Crystal record: RhCo2Ni (P3m1)

RhCo2Ni was built from IrCo2Ni (P3m1; itself made from IrCo3 by substitution) by replacing Ir by Rh.

Method
PBE: plane-wave DFT (VASP), gave the structure
MACE-MPA-0: machine-learned potential, relaxed for itself
r2SCAN: meta-GGA DFT (VASP), at the PBE geometry

Computing times, on virtual CPUs of a shared server
Method | k-points | One run
PBE (VASP) | 16×16×4 | 2.4 min on 1 CPU
r2SCAN (VASP) | 16×16×4 | 4.2 min on 2 CPUs
MACE-MPA-0 | n/a | under 1 s on 1 CPU
One run is the wall time to compute the 4-atom cell from scratch, at fixed geometry with those k-points, plus any analysis of its bands, orbitals and charges, which differs between methods.

The plasma energy is the unscreened one, from the bands' slopes on the Fermi surface, which was sampled on a fine grid of its own, and not on the k-mesh. It is not the plasmon's energy, which is shifted by transitions between bands. Among metals that have been measured, Drude fits to optical data mostly come within 10% of such values for simple and noble metals. They are up to about 40% lower for transition metals and their compounds, and lower still for strongly correlated ones. The mean over directions is a root mean square. Bulk RhCo2Ni was computed with parallel spins. At its relaxed geometry under PBE, the lower of two antiparallel starts ends within 15 meV per magnetic atom, so the true order is left open.

Structure
The crystal is trigonal (P3m1). Its primitive cell in extended XYZ format, in Å:
4
Lattice="2.5923 0 0 -1.2962 2.245 0 0 0 8.1937" pbc="T T T"
Co 0 1.497 0.019
Co 0 0 1.957
Ni 0 0 6.238
Rh 0 1.497 4.076

Stability
At 0 K, MACE-MPA-0 finds no imaginary vibration in a supercell of 64 atoms. In PBE it is unstable against its elements.

Properties
Property | PBE | MACE-MPA-0 | r2SCAN
Formation energy (eV/atom) | 0.047 | 0.058 | n/a
Spin moment per atom (μB) | 1.20 | n/a | 1.29
Volume per atom (Å³) | 11.92 | 11.99 | n/a
Drude plasma energy (mean over directions), in eV | 5.71 | n/a | n/a

It has no band gap in PBE, and the states at the Fermi level are mainly Co d, Ni d and Rh d.